Crystal record: Au8SnSi (P-42m)

Au8SnSi was built from Au4Si (I-42m) by replacing 50% of the Si by Sn in an ordered pattern.

The geometry is from r2SCAN (our DFT code, 500 eV cutoff) under symmetry constraints. Values from the hybrid HSE06 (our DFT code), PBEsol (our DFT code) and the machine-learned potential PET-OMat-S follow a separate relaxation.

Computing times, on virtual CPUs of a shared AMD EPYC server
Method | k-points | One run
r2SCAN (our DFT code) | 6×6×6 | 2 min on 1 CPU
r2SCAN (VASP) | 6×6×6 | not given
PBEsol (our DFT code) | 6×6×6 | 53 s on 1 CPU
r2SCAN+D3(BJ) (our DFT code) | 6×6×6 | 70 s on 1 CPU
HSE06 (our DFT code) | 6×6×6 | 64 s on 8 CPUs
PET-OMat-S | n/a | under 1 s on 1 CPU
One run is the wall time to compute the 10-atom cell from scratch, at fixed geometry with those k-points, plus any analysis of its bands, orbitals and charges, which differs between methods.

A machine-learned potential finds that this structure, once disturbed, distorts and gains at least 41 meV per atom. HSE06 tends to make a metal's bands too wide and its moments too large, so a GGA is often nearer to measurement. The density of states is a broadened average over interpolated bands, and can be 20% or more from the value at the Fermi level itself.

The crystal is tetragonal (P-42m). Its primitive cell in fractional coordinates:
a, b, c = 5.493, 5.989, 5.989 Å; α, β, γ = 90°, 90°, 90°
Sn 0 0 0
Si 0.5 0.5 0.5
Au 0.363 0.2152 0.7848
Au 0.8459 0.6917 0.3083
Au 0.637 0.7848 0.7848
Au 0.1541 0.3083 0.3083
Au 0.363 0.7848 0.2152
Au 0.8459 0.3083 0.6917
Au 0.1541 0.6917 0.6917
Au 0.637 0.2152 0.2152

At 0 K, r2SCAN finds it unstable, with imaginary vibration at the zone centre (down to 27i cm⁻¹). In r2SCAN it is unstable against its elements.

Property | r2SCAN | HSE06 | PBEsol | PET-OMat-S
Formation energy (eV/atom) | 0.043 | 0.037 | 0.041 | 0.016
Volume per atom (Å³) | 19.71 | 19.65 | 19.10 | 20.24
Density of states within 0.4 eV of E_F (states/eV per atom) | 0.17 | 0.12 | 0.19 | n/a

It has no band gap in r2SCAN. It has none in HSE06 either.